Relaxed structures: NbMoS2Se2

One point defect at a time was put into NbMoS2Se2: Se vacancy (next to 3 Mo); Nb vacancy (next to 4 S and 2 Se). The perfect cell has 24 atoms. Its lattice was held, and the atoms relaxed.

A neutral Se vacancy (next to 3 Mo) in NbMoS2Se2 (Imm2), 24-atom cell, relaxed in r2SCAN+rVV10:
23
Lattice="3.322 0 -5.7497 -3.322 0 -5.7497 -1.661 12.6888 -2.8749" pbc="T T T"
Se -1.662 11.02 -12.511
S -1.677 4.862 -10.479
Se -1.632 8.009 -10.496
S -3.32 11.116 -9.656
S -0.001 11.12 -9.655
Se 0.001 1.706 -9.633
Mo 0 6.321 -9.512
Nb -0.001 0.013 -7.653
Se -3.323 4.658 -7.62
S -3.322 7.811 -7.572
S 0 7.763 -7.611
S -1.657 1.607 -6.781
S 1.658 1.606 -6.782
Se -1.659 11.033 -6.762
Mo -1.646 6.322 -6.653
Mo 1.646 6.323 -6.653
Nb -1.671 0.015 -4.933
Nb 1.672 0.02 -4.931
S -1.646 4.862 -4.729
Se -1.691 8.009 -4.746
Se 0 1.696 -3.887
Mo 0 6.345 -3.77
Nb 0.002 0.017 -1.891

A neutral Se vacancy (next to 3 Mo) in NbMoS2Se2 (Imm2), 24-atom cell, relaxed in rVV10:
23
Lattice="3.3634 0 -5.8209 -3.3634 0 -5.8209 -1.6817 12.7166 -2.9104" pbc="T T T"
Se -1.683 11.013 -12.682
S -1.697 4.851 -10.595
Se -1.654 8.053 -10.612
Se 0.001 1.747 -9.768
S -3.362 11.133 -9.785
S -0.001 11.138 -9.784
Mo 0 6.331 -9.615
Nb -0.001 0.018 -7.772
Se -3.364 4.631 -7.698
S -3.363 7.836 -7.652
S 0 7.79 -7.692
S -1.68 1.623 -6.874
S 1.68 1.622 -6.876
Se -1.68 11.021 -6.862
Mo -1.665 6.329 -6.722
Mo 1.665 6.33 -6.722
Nb -1.689 0.016 -4.991
Nb 1.689 0.023 -4.989
S -1.667 4.851 -4.774
Se -1.709 8.053 -4.791
Se -0.001 1.739 -3.951
Mo 0 6.354 -3.802
Nb 0.001 0.019 -1.944

A neutral Nb vacancy (next to 4 S and 2 Se) in NbMoS2Se2 (Imm2), 24-atom cell, relaxed in r2SCAN+rVV10:
23
Lattice="3.322 0 -5.7497 -3.322 0 -5.7497 -1.661 12.6888 -2.8749" pbc="T T T"
Se -1.661 11.034 -12.555
S -1.661 4.866 -10.472
Se -1.663 8.022 -10.475
Se 0 1.655 -9.68
S -3.23 11.077 -9.626
S -0.092 11.077 -9.626
Mo -0.001 6.35 -9.514
Nb 0 0 -7.66
Se -3.321 4.664 -7.592
Se -0.001 4.667 -7.6
S -3.323 7.82 -7.596
S 0 7.822 -7.597
S -1.569 1.612 -6.751
S 1.569 1.612 -6.751
Se -1.661 11.034 -6.749
Mo -1.66 6.343 -6.637
Mo 1.66 6.338 -6.639
Nb -1.601 0 -4.982
Nb 1.601 0 -4.983
S -1.662 4.869 -4.721
Se -1.66 8.025 -4.717
Se 0 1.654 -3.874
Mo 0.001 6.346 -3.762

A neutral Nb vacancy (next to 4 S and 2 Se) in NbMoS2Se2 (Imm2), 24-atom cell, relaxed in rVV10:
23
Lattice="3.3634 0 -5.8209 -3.3634 0 -5.8209 -1.6817 12.7166 -2.9104" pbc="T T T"
Se -1.683 11.034 -12.742
S -1.681 4.863 -10.571
Se -1.683 8.071 -10.576
Se -0.001 1.683 -9.831
S -3.278 11.09 -9.781
S -0.087 11.09 -9.781
Mo 0 6.366 -9.602
Nb -0.001 0 -7.789
Se -3.361 4.642 -7.657
Se -0.001 4.646 -7.666
S -3.363 7.851 -7.66
S 0.001 7.854 -7.661
S -1.596 1.627 -6.87
S 1.595 1.627 -6.87
Se -1.683 11.038 -6.852
Mo -1.68 6.356 -6.69
Mo 1.682 6.351 -6.692
Nb -1.624 0 -5.08
Nb 1.622 0 -5.08
S -1.681 4.865 -4.749
Se -1.679 8.075 -4.747
Se -0.001 1.678 -3.941
Mo 0.001 6.361 -3.779
